Relaxed structures: Ba3MgLa3Se8

One point defect at a time was put into Ba3MgLa3Se8: Se vacancy (5-fold site); Ba vacancy; La-on-Ba antisite. The perfect cell has 30 atoms. Its lattice was held, and the atoms relaxed.

Ba3MgLa3Se8 (R-3m), relaxed in r2SCAN:
{"group": "R-3m", "cell": {"a": 8.722, "c": 22.593}, "sites": [["Ba", "9d", 0, 0.5, 0.5], ["La", "9e", 0, 0.5, 0], ["Mg", "3a", 0, 0, 0], ["Se", "6c", 0, 0, 0.2571], ["Se", "18h", 0.0161, 0.508, 0.7372]]}

Ba3MgLa3Se8 (R-3m), relaxed in PBEsol:
{"group": "R-3m", "cell": {"a": 8.603, "c": 22.31}, "sites": [["Ba", "9d", 0, 0.5, 0.5], ["La", "9e", 0, 0.5, 0], ["Mg", "3a", 0, 0, 0], ["Se", "6c", 0, 0, 0.257], ["Se", "18h", 0.015, 0.5075, 0.7377]]}

A neutral Se vacancy (5-fold site) in Ba3MgLa3Se8 (R-3m), 30-atom cell, relaxed in r2SCAN:
29
Lattice="-4.3609 7.5533 0 4.3609 7.5533 0 0 -5.0355 -15.0623" pbc="T T T"
La -2.178 -1.261 -15.06
Mg -4.353 2.513 -15.056
La 0.003 2.517 -15.06
La -2.177 6.292 -15.051
Se 0.004 -2.651 -13.463
Se -2.27 1.311 -13.47
Se 2.298 1.322 -13.463
Se 0.01 5.03 -13.337
Ba -2.164 3.742 -11.311
Ba 2.193 3.769 -11.294
Ba 0.038 7.556 -11.311
Se -2.107 6.252 -9.187
Se 0.001 10.071 -9.244
Se 0.03 2.687 -9.046
Se 2.049 6.184 -9.046
La -4.307 5.061 -7.571
Mg -0.156 5.126 -7.629
La -2.176 8.752 -7.571
La 2.173 8.817 -7.513
Se -2.05 3.857 -5.935
Se -0.005 7.4 -5.935
Se 0 0 -5.807
Ba -2.188 6.299 -3.753
Ba -0.024 2.507 -3.734
Ba 2.178 6.32 -3.734
Se 0.008 5.031 -1.727
Se 2.294 8.747 -1.62
Se -2.284 8.758 -1.6
Se -0.004 12.706 -1.6

A neutral Se vacancy (5-fold site) in Ba3MgLa3Se8 (R-3m), 30-atom cell, relaxed in PBEsol:
29
Lattice="-4.3015 7.4504 0 4.3015 7.4504 0 0 -4.9669 -14.8735" pbc="T T T"
La -2.147 -1.242 -14.865
Mg -4.289 2.476 -14.862
La 0.002 2.48 -14.865
La -2.147 6.206 -14.854
Se 0.006 -2.613 -13.281
Se -2.23 1.287 -13.293
Se 2.266 1.301 -13.281
Se 0.016 4.958 -13.165
Ba -2.127 3.676 -11.173
Ba 0.054 7.455 -11.173
Ba 2.172 3.713 -11.148
Se -2.117 6.189 -9.153
Se 0.007 9.93 -9.122
Se 0.044 2.667 -8.913
Se 2.014 6.079 -8.913
Mg -0.219 5.094 -7.582
La -4.203 5.013 -7.5
La -2.142 8.584 -7.5
La 2.152 8.691 -7.414
Se -2.019 3.811 -5.854
Se -0.008 7.293 -5.854
Se 0.004 -0.002 -5.726
Ba -0.049 2.457 -3.653
Ba -2.16 6.214 -3.698
Ba 2.149 6.265 -3.653
Se 0.01 4.961 -1.702
Se -2.241 8.647 -1.595
Se 2.249 8.636 -1.608
Se -0.006 12.518 -1.595

A neutral Ba vacancy in Ba3MgLa3Se8 (R-3m), 30-atom cell, relaxed in r2SCAN:
{"group": "C2/m", "cell": {"a": 15.107, "b": 8.722, "c": 15.882, "beta": 108.49}, "sites": [["Ba", "2a", 0, 0, 0], ["Ba", "4e", 0.25, 0.25, 0], ["Ba", "4f", 0.25, 0.25, 0.5], ["La", "4i", 0.2433, 0.5, 0.2477], ["La", "8j", 0.0043, 0.2527, 0.7435], ["Mg", "4i", 0.2472, 0, 0.2499], ["Se", "4i", 0.1191, 0.5, 0.3627], ["Se", "4i", 0.1224, 0, 0.8638], ["Se", "4i", 0.1227, 0, 0.3561], ["Se", "4i", 0.1275, 0.5, 0.8574], ["Se", "8j", 0.1289, 0.2372, 0.1417], ["Se", "8j", 0.1453, 0.2596, 0.6519]]}

A neutral Ba vacancy in Ba3MgLa3Se8 (R-3m), 30-atom cell, relaxed in PBEsol:
{"group": "C2/m", "cell": {"a": 14.901, "b": 8.603, "c": 15.681, "beta": 108.47}, "sites": [["Ba", "2d", 0, 0.5, 0.5], ["Ba", "4e", 0.25, 0.25, 0], ["Ba", "4f", 0.25, 0.25, 0.5], ["La", "4i", 0.2437, 0, 0.7481], ["La", "8j", 0.004, 0.2474, 0.2437], ["Mg", "4i", 0.2468, 0.5, 0.7489], ["Se", "4i", 0.1193, 0, 0.8632], ["Se", "4i", 0.1221, 0.5, 0.3638], ["Se", "4i", 0.123, 0.5, 0.8565], ["Se", "4i", 0.1269, 0, 0.3581], ["Se", "8j", 0.1286, 0.262, 0.6412], ["Se", "8j", 0.1445, 0.2407, 0.151]]}

A neutral La-on-Ba antisite in Ba3MgLa3Se8 (R-3m), 30-atom cell, relaxed in r2SCAN:
{"group": "C2/m", "cell": {"a": 15.107, "b": 8.722, "c": 15.882, "beta": 108.49}, "sites": [["Ba", "2a", 0, 0, 0], ["Ba", "4e", 0.25, 0.25, 0], ["Ba", "4f", 0.25, 0.25, 0.5], ["La", "2d", 0, 0.5, 0.5], ["La", "4i", 0.2466, 0, 0.7426], ["La", "8j", 0.0016, 0.251, 0.2532], ["Mg", "4i", 0.2496, 0.5, 0.7485], ["Se", "4i", 0.1187, 0.5, 0.3705], ["Se", "4i", 0.1211, 0, 0.8619], ["Se", "4i", 0.1267, 0.5, 0.8533], ["Se", "4i", 0.1287, 0, 0.3557], ["Se", "8j", 0.1271, 0.2673, 0.6342], ["Se", "8j", 0.1389, 0.2392, 0.1477]]}

A neutral La-on-Ba antisite in Ba3MgLa3Se8 (R-3m), 30-atom cell, relaxed in PBEsol:
{"group": "C2/m", "cell": {"a": 14.901, "b": 8.603, "c": 15.681, "beta": 108.47}, "sites": [["Ba", "2d", 0, 0.5, 0.5], ["Ba", "4e", 0.25, 0.25, 0], ["Ba", "4f", 0.25, 0.25, 0.5], ["La", "2a", 0, 0, 0], ["La", "4i", 0.2465, 0.5, 0.2424], ["La", "8j", 0.0017, 0.2492, 0.7529], ["Mg", "4i", 0.2488, 0, 0.2479], ["Se", "4i", 0.1186, 0, 0.8707], ["Se", "4i", 0.1213, 0.5, 0.362], ["Se", "4i", 0.1263, 0, 0.354], ["Se", "4i", 0.1284, 0.5, 0.8565], ["Se", "8j", 0.1264, 0.2335, 0.1335], ["Se", "8j", 0.1385, 0.2598, 0.6471]]}
